Relaxed structures: MgSnO2

In MgSnO2, every Sn atom was replaced by Cu, Ge or Pb. Each began in the structure of MgSnO2, and the atoms and the lattice relaxed within its symmetry.

MgSnO2 (P4mm), unstable to distortion according to a learned potential, relaxed in rev-vdW-DF2 (VASP):
{"group": "P4mm", "cell": {"a": 3.89, "c": 12.547}, "sites": [["Mg", "1a", 0, 0, 0.075], ["Mg", "1b", 0.5, 0.5, 0.2414], ["Mg", "1b", 0.5, 0.5, 0.6286], ["O", "2c", 0, 0.5, 0.0423], ["O", "2c", 0, 0.5, 0.2852], ["O", "2c", 0, 0.5, 0.6629], ["Sn", "1a", 0, 0, 0.3755], ["Sn", "1a", 0, 0, 0.7501], ["Sn", "1b", 0.5, 0.5, 0.9486]]}

MgPbO2 (P4mm), unstable to distortion according to a learned potential, relaxed in rev-vdW-DF2 (VASP):
{"group": "P4mm", "cell": {"a": 3.955, "c": 12.583}, "sites": [["Mg", "1a", 0, 0, 0.0924], ["Mg", "1b", 0.5, 0.5, 0.2493], ["Mg", "1b", 0.5, 0.5, 0.6136], ["O", "2c", 0, 0.5, 0.0526], ["O", "2c", 0, 0.5, 0.2877], ["O", "2c", 0, 0.5, 0.6416], ["Pb", "1a", 0, 0, 0.3877], ["Pb", "1a", 0, 0, 0.7388], ["Pb", "1b", 0.5, 0.5, 0.9543]]}

MgGeO2 (P4mm), held on the lattice of MgSnO2, relaxed in rev-vdW-DF2 (VASP):
{"group": "P4mm", "cell": {"a": 3.89, "c": 12.548}, "sites": [["Ge", "1a", 0, 0, 0.3593], ["Ge", "1a", 0, 0, 0.755], ["Ge", "1b", 0.5, 0.5, 0.9478], ["Mg", "1a", 0, 0, 0.05], ["Mg", "1b", 0.5, 0.5, 0.2488], ["Mg", "1b", 0.5, 0.5, 0.6546], ["O", "2c", 0, 0.5, 0.0237], ["O", "2c", 0, 0.5, 0.2852], ["O", "2c", 0, 0.5, 0.6833]]}
